Relaxed structures: Na2HgSnSe4

In Na2HgSnSe4, a fraction x of the Hg atoms was replaced by Cd. Every composition used one cell of 16 atoms with 2 of these sites, and the atoms and the lattice relaxed.

Na2HgSnSe4 (I-42m), relaxed in HSE06 (VASP):
{"group": "I-42m", "cell": {"a": 7.748, "c": 6.913}, "sites": [["Hg", "2a", 0, 0, 0], ["Na", "4c", 0, 0.5, 0], ["Se", "8i", 0.1808, 0.1808, 0.2708], ["Sn", "2b", 0, 0, 0.5]]}

Na4CdHgSn2Se8 (P-42m), relaxed in PBEsol (VASP):
{"group": "P-42m", "cell": {"a": 7.623, "c": 6.803}, "sites": [["Cd", "1a", 0, 0, 0], ["Hg", "1b", 0.5, 0.5, 0.5], ["Na", "2e", 0, 0.5, 0], ["Na", "2f", 0, 0.5, 0.5], ["Se", "4n", 0.1852, 0.1852, 0.2655], ["Se", "4n", 0.3135, 0.3135, 0.7686], ["Sn", "1c", 0, 0, 0.5], ["Sn", "1d", 0.5, 0.5, 0]]}

Na4CdHgSn2Se8 (P-42m), relaxed in r2SCAN (VASP):
{"group": "P-42m", "cell": {"a": 7.715, "c": 6.9}, "sites": [["Cd", "1a", 0, 0, 0], ["Hg", "1b", 0.5, 0.5, 0.5], ["Na", "2e", 0, 0.5, 0], ["Na", "2f", 0, 0.5, 0.5], ["Se", "4n", 0.1818, 0.1818, 0.2685], ["Se", "4n", 0.3169, 0.3169, 0.7715], ["Sn", "1c", 0, 0, 0.5], ["Sn", "1d", 0.5, 0.5, 0]]}

Na2CdSnSe4 (I-42m), relaxed in HSE06 (VASP):
{"group": "I-42m", "cell": {"a": 7.733, "c": 6.881}, "sites": [["Cd", "2a", 0, 0, 0], ["Na", "4c", 0, 0.5, 0], ["Se", "8i", 0.1807, 0.1807, 0.2692], ["Sn", "2b", 0, 0, 0.5]]}

Na2CdSnSe4 (I-42m), relaxed in r2SCAN (VASP):
{"group": "I-42m", "cell": {"a": 7.709, "c": 6.879}, "sites": [["Cd", "2a", 0, 0, 0], ["Na", "4c", 0, 0.5, 0], ["Se", "8i", 0.1822, 0.1822, 0.2685], ["Sn", "2b", 0, 0, 0.5]]}
